Relaxed structures: Hf4SSe6Te

In Hf4SSe6Te, every Hf atom was replaced by Ti or Zr. Each began in the structure of Hf4SSe6Te, and the atoms and the lattice relaxed within its symmetry.

Ti4SSe6Te (P3m1), held on the lattice of Hf4SSe6Te, relaxed in PBE+D3(BJ) (VASP):
{"group": "P3m1", "cell": {"a": 3.709, "c": 24.516}, "sites": [["S", "1b", "1/3", "2/3", 0.307], ["Se", "1b", "1/3", "2/3", 0.0669], ["Se", "1b", "1/3", "2/3", 0.5583], ["Se", "1b", "1/3", "2/3", 0.8047], ["Se", "1c", "2/3", "1/3", 0.1945], ["Se", "1c", "2/3", "1/3", 0.4379], ["Se", "1c", "2/3", "1/3", 0.6843], ["Te", "1c", "2/3", "1/3", 0.936], ["Ti", "1a", 0, 0, 0.0106], ["Ti", "1a", 0, 0, 0.2572], ["Ti", "1a", 0, 0, 0.4981], ["Ti", "1a", 0, 0, 0.7444]]}
